Computed properties of LaCoIrAsP (C222)

LaCoIrAsP was modelled from LaRuIrAs2 (I-4m2) by replacing 50% of the As by P in an ordered pattern, then rearranging the As and P atoms into a pattern of space group C222, then replacing Ru by Co.

How was it computed?
Structure relaxed by r2SCAN in our DFT code. Relaxed separately: the hybrid HSE06 (our DFT code).

Computing times, on virtual CPUs of a shared AMD EPYC server
Method | k-points | One run
r2SCAN (our DFT code) | 6×6×6 | 2 min on 1 CPU
r2SCAN (our DFT code, second run) | 6×6×6 | 77 s on 1 CPU
MS-PBEl (VASP) | 6×6×6 | not given
HISS (our DFT code) | 6×6×6 | 2.4 min on 8 CPUs
HSE06 (our DFT code) | 6×6×6 | 1.8 min on 8 CPUs
PBEsol+DMFT (w2dynamics) | 8×6×8 | not given
One run is the wall time to compute the 10-atom cell from scratch, at fixed geometry with those k-points, plus any analysis of its bands, orbitals and charges, which differs between methods. DMFT's k-points and times are for primitive cells, which can have fewer atoms, and one run covers its bands and all the iterations of its loop.

The properties listed below are for a state with no moment on Co. The formation energy's elemental references include orthorhombic P. HSE06 tends to make a metal's bands too wide and its moments too large, so a GGA is often nearer to measurement. The density of states is a broadened average over interpolated bands, and can be 20% or more from the value at the Fermi level itself.

What does the calculation predict?
Property | r2SCAN | HSE06
Formation energy (eV/atom) | −0.877 | −0.856
Volume per atom (Å³) | 17.84 | 17.51
Density of states at E_F (states/eV per atom) | 0.53 | 0.32

It has no band gap in r2SCAN. It has none in HISS or HSE06 either. r2SCAN in the program GPAW has no result, as it didn't converge within the allowed steps. Dynamical mean-field theory (PBEsol+DMFT in w2dynamics; U = 7.3 eV and J = 0.88 eV on Co d; a static U of 2 eV on As p and 2 eV on P p; no 4f states) describes the paramagnet at 600 K. Such results depend on U and J, and some true Mott insulators stay metals. The paramagnet is a Fermi liquid. It has a mass enhancement of 1.3 and no large unscreened d moment.

What is known of its stability?
At 0 K, PBEsol in our DFT code finds no imaginary vibration at the zone centre, though the machine-learned potential PET-OMat-S finds a vibration that is very soft or unstable.

Where are the atoms?
The crystal is orthorhombic (C222). Its primitive cell in JSON:
{"lattice_angstrom": [[-3.8707, 3.8668, 0.0], [-3.8576, -3.8615, 0.0], [1.9288, 1.9308, 5.9726]], "species": ["As", "As", "P", "P", "Co", "Co", "La", "La", "Ir", "Ir"], "fractional": [[0.0, 0.3775, 0.755], [0.0, 0.6432, 0.2864], [0.5, 0.8657, 0.7314], [0.5, 0.155, 0.31], [0.7446, 0.0104, 0.5207], [0.2554, 0.5104, 0.5207], [0.0, 0.0104, 0.0207], [0.5, 0.5104, 0.0207], [0.7436, 0.5104, 0.5207], [0.2564, 0.0104, 0.5207]]}